Relaxed structures: TiPd3

Biaxial strain was applied to TiPd3 in the (111) plane. Positive strain is tensile. The atoms and the rest of the lattice relaxed, so that the only stress is the imposed one.

TiPd3 (Pm-3m), relaxed in optPBE-vdW (VASP):
{"group": "Pm-3m", "cell": {"a": 3.935}, "sites": [["Pd", "3c", 0, 0.5, 0.5], ["Ti", "1a", 0, 0, 0]]}

TiPd3 (Pm-3m), relaxed in SCAN (VASP):
{"group": "Pm-3m", "cell": {"a": 3.88}, "sites": [["Pd", "3c", 0, 0.5, 0.5], ["Ti", "1a", 0, 0, 0]]}

TiPd3 (Pm-3m), -1% biaxial strain in the (111) plane, relaxed in r2SCAN (VASP):
{"group": "R-3m", "cell": {"a": 5.457, "c": 6.797}, "sites": [["Pd", "9e", 0, 0.5, 0], ["Ti", "3a", 0, 0, 0]]}

TiPd3 (Pm-3m), -1% biaxial strain in the (111) plane, relaxed in PBEsol (VASP):
{"group": "R-3m", "cell": {"a": 5.413, "c": 6.74}, "sites": [["Pd", "9e", 0, 0.5, 0], ["Ti", "3a", 0, 0, 0]]}

TiPd3 (Pm-3m), -1% biaxial strain in the (111) plane, relaxed in optPBE-vdW (VASP):
{"group": "R-3m", "cell": {"a": 5.509, "c": 6.86}, "sites": [["Pd", "9e", 0, 0.5, 0], ["Ti", "3a", 0, 0, 0]]}

TiPd3 (Pm-3m), -1% biaxial strain in the (111) plane, relaxed in LDA (SIESTA):
{"group": "R-3m", "cell": {"a": 5.365, "c": 6.685}, "sites": [["Pd", "9e", 0, 0.5, 0], ["Ti", "3a", 0, 0, 0]]}

TiPd3 (Pm-3m), -2% biaxial strain in the (111) plane, relaxed in r2SCAN (VASP):
{"group": "R-3m", "cell": {"a": 5.402, "c": 6.845}, "sites": [["Pd", "9e", 0, 0.5, 0], ["Ti", "3a", 0, 0, 0]]}

TiPd3 (Pm-3m), -2% biaxial strain in the (111) plane, relaxed in PBEsol (VASP):
{"group": "R-3m", "cell": {"a": 5.358, "c": 6.785}, "sites": [["Pd", "9e", 0, 0.5, 0], ["Ti", "3a", 0, 0, 0]]}

TiPd3 (Pm-3m), -2% biaxial strain in the (111) plane, relaxed in optPBE-vdW (VASP):
{"group": "R-3m", "cell": {"a": 5.453, "c": 6.906}, "sites": [["Pd", "9e", 0, 0.5, 0], ["Ti", "3a", 0, 0, 0]]}

TiPd3 (Pm-3m), -2% biaxial strain in the (111) plane, relaxed in LDA (SIESTA):
{"group": "R-3m", "cell": {"a": 5.311, "c": 6.731}, "sites": [["Pd", "9e", 0, 0.5, 0], ["Ti", "3a", 0, 0, 0]]}

TiPd3 (Pm-3m), -3% biaxial strain in the (111) plane, relaxed in r2SCAN (VASP):
{"group": "R-3m", "cell": {"a": 5.347, "c": 6.891}, "sites": [["Pd", "9e", 0, 0.5, 0], ["Ti", "3a", 0, 0, 0]]}

TiPd3 (Pm-3m), -3% biaxial strain in the (111) plane, relaxed in PBEsol (VASP):
{"group": "R-3m", "cell": {"a": 5.303, "c": 6.83}, "sites": [["Pd", "9e", 0, 0.5, 0], ["Ti", "3a", 0, 0, 0]]}

TiPd3 (Pm-3m), -3% biaxial strain in the (111) plane, relaxed in optPBE-vdW (VASP):
{"group": "R-3m", "cell": {"a": 5.397, "c": 6.954}, "sites": [["Pd", "9e", 0, 0.5, 0], ["Ti", "3a", 0, 0, 0]]}

TiPd3 (Pm-3m), -3% biaxial strain in the (111) plane, relaxed in SCAN (VASP):
{"group": "R-3m", "cell": {"a": 5.323, "c": 6.857}, "sites": [["Pd", "9e", 0, 0.5, 0], ["Ti", "3a", 0, 0, 0]]}

TiPd3 (Pm-3m), -3% biaxial strain in the (111) plane, relaxed in LDA (SIESTA):
{"group": "R-3m", "cell": {"a": 5.256, "c": 6.78}, "sites": [["Pd", "9e", 0, 0.5, 0], ["Ti", "3a", 0, 0, 0]]}

TiPd3 (Pm-3m), -3% biaxial strain in the (111) plane, other dimensions held, relaxed in r2SCAN (VASP):
{"group": "R-3m", "cell": {"a": 5.347, "c": 6.751}, "sites": [["Pd", "9e", 0, 0.5, 0], ["Ti", "3a", 0, 0, 0]]}

TiPd3 (Pm-3m), -3% biaxial strain in the (111) plane, other dimensions held, relaxed in PBEsol (VASP):
{"group": "R-3m", "cell": {"a": 5.303, "c": 6.696}, "sites": [["Pd", "9e", 0, 0.5, 0], ["Ti", "3a", 0, 0, 0]]}

TiPd3 (Pm-3m), -3% biaxial strain in the (111) plane, other dimensions held, relaxed in optPBE-vdW (VASP):
{"group": "R-3m", "cell": {"a": 5.397, "c": 6.815}, "sites": [["Pd", "9e", 0, 0.5, 0], ["Ti", "3a", 0, 0, 0]]}

TiPd3 (Pm-3m), -3% biaxial strain in the (111) plane, other dimensions held, relaxed in LDA (SIESTA):
{"group": "R-3m", "cell": {"a": 5.256, "c": 6.637}, "sites": [["Pd", "9e", 0, 0.5, 0], ["Ti", "3a", 0, 0, 0]]}
